Relaxed structures: In2GaAsP2

Films of In2GaAsP2 with (010) faces were cut to different thicknesses. Each has the bulk's composition, and bare surfaces. Indices refer to the conventional cell of the ordered crystal (Cc). On the cubic axes of the simpler crystal in which As and P, and Ga and In, aren't told apart, (010) is of the type {110}. The in-plane lattice was held at the bulk's, and all atoms relaxed.

In2GaAsP2 (Cc), relaxed in r2SCAN+D3(BJ):
{"group": "Cc", "cell": {"a": 7.097, "b": 12.302, "c": 7.058, "beta": 109.16}, "sites": [["As", "4a", 0.2739, 0.0852, 0.1151], ["Ga", "4a", 0.4093, 0.4206, 0.4985], ["In", "4a", 0.42, 0.2582, 0.9982], ["In", "4a", 0.4224, 0.0886, 0.5051], ["P", "4a", 0.2972, 0.2625, 0.6176], ["P", "4a", 0.3022, 0.4262, 0.1404]]}

The (010) surface of In2GaAsP2 (Cc), 6.2 Å film, relaxed in r2SCAN:
12
Lattice="7.0925 0.0005 0 -2.3413 6.7354 0 0 0 17.3328" pbc="T T F"
As -1.224 5.779 6.284
P 3.67 2.594 6.401
In 3.402 0.137 6.95
Ga 5.738 3.464 6.986
P 0.11 2.455 8.521
In 2.55 3.254 8.657
In -2.167 6.621 8.675
P 2.486 5.822 8.812
Ga 3.362 0.096 10.347
In 5.777 3.505 10.383
P -1.047 5.961 10.932
As 3.492 2.411 11.048

The (010) surface of In2GaAsP2 (Cc), 6.2 Å film, relaxed in PBEsol:
12
Lattice="7.0666 0 0 -2.3331 6.7087 0 0 0 17.3328" pbc="T T F"
As -1.228 5.762 6.283
P 3.647 2.588 6.398
In 3.383 0.141 6.972
Ga 5.716 3.45 7.004
P 0.12 2.437 8.527
In 2.553 3.232 8.657
In -2.146 6.586 8.676
P 2.487 5.792 8.806
Ga 3.349 0.095 10.329
In 5.749 3.496 10.361
P -1.053 5.942 10.935
As 3.472 2.408 11.05

The (010) surface of In2GaAsP2 (Cc), 6.2 Å film, relaxed in r2SCAN+D3(BJ):
12
Lattice="7.0586 0.0008 0 -2.3297 6.7043 0 0 0 17.3328" pbc="T T F"
As -1.223 5.756 6.279
P 3.647 2.585 6.398
In 3.389 0.133 6.947
Ga 5.712 3.448 6.983
P 0.11 2.443 8.521
In 2.543 3.235 8.659
In -2.151 6.587 8.674
P 2.474 5.796 8.812
Ga 3.348 0.096 10.349
In 5.753 3.486 10.385
P -1.047 5.937 10.935
As 3.471 2.404 11.054

The (010) surface of In2GaAsP2 (Cc), 12.3 Å film, relaxed in r2SCAN:
24
Lattice="7.0925 0.0005 0 -2.3413 6.7354 0 0 0 23.4883" pbc="T T F"
P 3.636 2.613 6.322
As -1.276 5.821 6.316
In 3.321 0.207 7.043
Ga 5.643 3.517 7.051
P 0.028 2.511 8.533
In 2.428 3.353 8.464
In -2.266 6.683 8.634
P 2.409 5.871 8.841
As 3.589 2.358 10.644
In -1.074 3.347 10.704
P -1.011 5.917 10.781
Ga 1.288 6.636 10.811
P 2.535 5.917 12.708
Ga -2.258 6.635 12.677
As 0.043 2.358 12.844
In 2.472 3.347 12.785
P -1.137 5.87 14.648
In 1.28 6.683 14.854
P 3.574 2.511 14.955
In -1.118 3.353 15.025
In 6.868 0.207 16.445
Ga 2.096 3.517 16.438
P 0.09 2.613 17.166
As 2.271 5.822 17.172

The (010) surface of In2GaAsP2 (Cc), 12.3 Å film, relaxed in PBEsol:
24
Lattice="7.0666 0 0 -2.3331 6.7087 0 0 0 23.4883" pbc="T T F"
P 3.615 2.605 6.327
As -1.278 5.805 6.33
In 3.3 0.215 7.081
Ga 5.616 3.504 7.085
In 2.422 3.339 8.467
P 0.033 2.496 8.554
In -2.251 6.654 8.649
P 2.407 5.845 8.853
As 3.575 2.348 10.64
In -1.069 3.333 10.709
P -1.005 5.89 10.781
Ga 1.285 6.604 10.817
P 2.528 5.89 12.708
Ga -2.248 6.604 12.671
As 0.042 2.348 12.848
In 2.465 3.333 12.779
P -1.126 5.845 14.636
In 1.282 6.654 14.84
P 3.567 2.496 14.934
In -1.112 3.339 15.021
In 6.834 0.215 16.408
Ga 2.083 3.504 16.404
P 0.082 2.605 17.161
As 2.255 5.805 17.159

The (010) surface of In2GaAsP2 (Cc), 12.3 Å film, relaxed in r2SCAN+D3(BJ):
24
Lattice="7.0586 0.0008 0 -2.3297 6.7043 0 0 0 23.4883" pbc="T T F"
P 3.614 2.602 6.325
As -1.274 5.799 6.322
In 3.308 0.204 7.054
Ga 5.615 3.502 7.059
P 0.026 2.5 8.544
In 2.419 3.335 8.47
In -2.251 6.651 8.643
P 2.399 5.843 8.853
As 3.571 2.347 10.646
In -1.068 3.331 10.709
P -1.005 5.89 10.783
Ga 1.283 6.604 10.817
P 2.524 5.891 12.705
Ga -2.246 6.604 12.672
As 0.042 2.346 12.843
In 2.461 3.332 12.779
P -1.13 5.843 14.635
In 1.278 6.652 14.845
P 3.555 2.501 14.944
In -1.11 3.335 15.018
In 6.838 0.204 16.434
Ga 2.086 3.501 16.43
P 0.084 2.602 17.163
As 2.256 5.8 17.166

The (010) surface of In2GaAsP2 (Cc), 18.5 Å film, relaxed in r2SCAN:
36
Lattice="7.0925 0.0005 0 -2.3413 6.7354 0 0 0 29.6438" pbc="T T F"
P 3.606 2.636 6.319
As -1.306 5.84 6.306
In 3.293 0.226 7.019
Ga 5.618 3.535 7.038
P 0.005 2.527 8.519
In 2.408 3.367 8.471
In -2.29 6.7 8.629
P 2.384 5.889 8.812
As 3.561 2.381 10.661
In -1.103 3.369 10.68
P -1.038 5.936 10.779
Ga 1.262 6.655 10.773
P 2.521 5.925 12.652
Ga -2.281 6.648 12.691
As 0.039 2.366 12.803
In 2.456 3.365 12.826
P -1.179 5.895 14.655
In 1.23 6.725 14.718
In -1.146 3.357 14.925
P 3.538 2.528 14.989
As 2.414 5.734 16.84
In -2.26 6.733 16.818
P 0.146 2.557 16.992
Ga 2.436 3.281 16.953
P 3.679 2.569 18.865
Ga -1.114 3.287 18.871
In 3.614 0.001 18.964
As -1.156 5.748 18.983
P 0.008 2.521 20.832
In 2.427 3.333 21.015
P 2.38 5.895 21.125
In -2.309 6.734 21.173
Ga 3.243 0.167 22.606
In 5.669 3.594 22.624
As 3.411 2.473 23.338
P -1.111 6.004 23.325

The (010) surface of In2GaAsP2 (Cc), 18.5 Å film, relaxed in PBEsol:
36
Lattice="7.0666 0 0 -2.3331 6.7087 0 0 0 29.6438" pbc="T T F"
P 3.585 2.63 6.337
As -1.311 5.825 6.332
In 3.271 0.234 7.068
Ga 5.591 3.523 7.084
In 2.402 3.353 8.489
P 0.011 2.513 8.55
In -2.276 6.671 8.658
P 2.38 5.865 8.835
As 3.547 2.371 10.672
In -1.098 3.356 10.694
P -1.033 5.91 10.793
Ga 1.257 6.624 10.789
P 2.513 5.898 12.663
Ga -2.273 6.617 12.699
As 0.039 2.356 12.813
In 2.45 3.351 12.835
P -1.172 5.87 14.657
In 1.226 6.698 14.716
In -1.141 3.344 14.928
P 3.528 2.516 14.986
As 2.406 5.711 16.831
In -2.25 6.706 16.809
Ga 2.427 3.263 16.945
P 0.147 2.544 16.981
In 3.602 0.001 18.95
P 3.667 2.556 18.851
Ga -1.109 3.269 18.855
As -1.153 5.725 18.972
P 0.014 2.51 20.809
In 2.424 3.316 20.986
P 2.378 5.867 21.094
In -2.298 6.707 21.155
Ga 3.224 0.169 22.56
In 5.638 3.588 22.576
As 3.389 2.471 23.312
P -1.115 5.984 23.307

The (010) surface of In2GaAsP2 (Cc), 18.5 Å film, relaxed in r2SCAN+D3(BJ):
36
Lattice="7.0586 0.0008 0 -2.3297 6.7043 0 0 0 29.6438" pbc="T T F"
P 3.583 2.626 6.336
As -1.305 5.819 6.325
In 3.28 0.223 7.043
Ga 5.59 3.52 7.059
P 0.003 2.517 8.543
In 2.399 3.349 8.493
In -2.275 6.668 8.652
P 2.373 5.862 8.836
As 3.543 2.369 10.677
In -1.097 3.353 10.698
P -1.031 5.91 10.795
Ga 1.256 6.624 10.79
P 2.511 5.898 12.66
Ga -2.27 6.617 12.698
As 0.038 2.354 12.813
In 2.446 3.35 12.836
P -1.173 5.867 14.654
In 1.226 6.694 14.717
In -1.139 3.341 14.927
P 3.521 2.516 14.99
As 2.403 5.707 16.83
In -2.248 6.702 16.808
Ga 2.424 3.265 16.946
P 0.147 2.545 16.984
P 3.663 2.558 18.849
In 3.597 0.001 18.946
Ga -1.108 3.271 18.854
As -1.151 5.721 18.966
P 0.009 2.509 20.808
In 2.419 3.316 20.992
P 2.367 5.869 21.101
In -2.295 6.701 21.151
Ga 3.226 0.168 22.585
In 5.644 3.575 22.601
As 3.389 2.467 23.319
P -1.111 5.978 23.307
